Relaxed structures: Ti3Ta2C4

Films of Ti3Ta2C4 with (001) faces were cut to different thicknesses. Each has the bulk's composition, and bare surfaces. Indices refer to the conventional cell of the ordered crystal (C2/m). The in-plane lattice was held at the bulk's, and all atoms relaxed.

The (001) surface of Ti3Ta2C4 (C2/m), 6.5 Å film, relaxed in r2SCAN:
9
Lattice="5.3332 -0.0002 0 -0.9057 2.9735 0 0 0 18.0872" pbc="T T F"
Ta 1.775 0.541 6.589
C 0.054 1.641 6.993
Ti 3.619 2.727 7.798
C 2.726 0.83 8.367
Ti 0.919 1.905 9.044
C 0.018 0.006 9.72
Ti 3.553 1.082 10.289
C 1.784 2.168 11.095
Ta 0.969 0.295 11.499

The (001) surface of Ti3Ta2C4 (C2/m), 6.5 Å film, relaxed in PBEsol:
9
Lattice="5.2928 -0.0009 0 -0.8993 2.9523 0 0 0 18.0872" pbc="T T F"
Ta 1.756 0.535 6.601
C 0.035 1.624 7.001
Ti 3.59 2.707 7.811
C 2.703 0.823 8.376
Ti 0.912 1.891 9.044
C 0.02 0.006 9.712
Ti 3.526 1.074 10.276
C 1.789 2.158 11.087
Ta 0.968 0.295 11.486

The (001) surface of Ti3Ta2C4 (C2/m), 13.0 Å film, relaxed in r2SCAN:
18
Lattice="5.3332 -0.0002 0 -0.9057 2.9735 0 0 0 24.6081" pbc="T T F"
Ta 1.819 0.554 6.573
C 0.09 1.652 6.977
Ti 3.661 2.74 7.758
C 2.751 0.838 8.339
Ti 0.942 1.912 9.069
C 0.046 0.014 9.667
Ti 3.605 1.098 10.251
C 1.835 2.184 10.983
Ta 1.019 0.31 11.59
Ta 2.644 2.43 13.018
C 1.829 0.557 13.625
Ti 0.058 1.642 14.357
C 3.617 2.726 14.941
Ti 2.721 0.829 15.539
C 0.912 1.902 16.269
Ti 0.002 0.001 16.85
C 3.573 1.088 17.632
Ta 1.844 2.187 18.035

The (001) surface of Ti3Ta2C4 (C2/m), 13.0 Å film, relaxed in PBEsol:
18
Lattice="5.2928 -0.0009 0 -0.8993 2.9523 0 0 0 24.6081" pbc="T T F"
Ta 1.785 0.544 6.601
C 0.06 1.632 7.01
Ti 3.613 2.714 7.794
C 2.714 0.827 8.37
Ti 0.92 1.893 9.084
C 0.034 0.01 9.682
Ti 3.566 1.086 10.266
C 1.818 2.167 10.99
Ta 1.001 0.305 11.599
Ta 2.635 2.416 13.01
C 1.817 0.554 13.618
Ti 0.07 1.634 14.342
C 3.601 2.71 14.926
Ti 2.715 0.827 15.524
C 0.921 1.894 16.238
Ti 0.022 0.007 16.815
C 3.575 1.089 17.599
Ta 1.85 2.177 18.007

The (001) surface of Ti3Ta2C4 (C2/m), 19.6 Å film, relaxed in r2SCAN:
27
Lattice="5.3332 -0.0002 0 -0.9057 2.9735 0 0 0 31.1291" pbc="T T F"
Ta 1.825 0.556 6.554
C 0.097 1.654 6.96
Ti 3.667 2.742 7.739
C 2.759 0.84 8.32
Ti 0.952 1.915 9.047
C 0.056 0.017 9.648
Ti 3.614 1.101 10.235
C 1.841 2.185 10.967
Ta 1.024 0.312 11.566
Ta 2.662 2.435 13.003
C 1.853 0.564 13.604
Ti 0.09 1.652 14.331
C 3.638 2.733 14.904
Ti 2.744 0.836 15.565
C 0.944 1.912 16.225
Ti 0.066 0.02 16.798
C 3.635 1.107 17.525
Ta 1.921 2.21 18.126
Ta 4.464 1.36 19.563
C 2.742 2.46 20.162
Ti 1.875 0.571 20.894
C 0.1 1.655 21.481
Ti 3.63 2.73 22.082
C 2.729 0.831 22.809
Ti 0.915 1.904 23.39
C 0.058 0.018 24.17
Ta 3.663 1.116 24.575

The (001) surface of Ti3Ta2C4 (C2/m), 19.6 Å film, relaxed in PBEsol:
27
Lattice="5.2928 -0.0009 0 -0.8993 2.9523 0 0 0 31.1291" pbc="T T F"
Ta 1.786 0.544 6.601
C 0.062 1.632 7.009
Ti 3.615 2.714 7.793
C 2.717 0.828 8.369
Ti 0.925 1.895 9.081
C 0.038 0.011 9.682
Ti 3.569 1.087 10.266
C 1.819 2.167 10.991
Ta 1.001 0.305 11.591
Ta 2.639 2.417 13.013
C 1.828 0.557 13.619
Ti 0.084 1.639 14.338
C 3.609 2.712 14.911
Ti 2.723 0.83 15.565
C 0.939 1.899 16.218
Ti 0.07 0.021 16.791
C 3.619 1.102 17.51
Ta 1.908 2.194 18.116
Ta 4.445 1.354 19.538
C 2.728 2.444 20.138
Ti 1.878 0.572 20.863
C 0.116 1.649 21.447
Ti 3.623 2.717 22.048
C 2.73 0.832 22.76
Ti 0.932 1.897 23.337
C 0.092 0.028 24.12
Ta 3.66 1.115 24.528
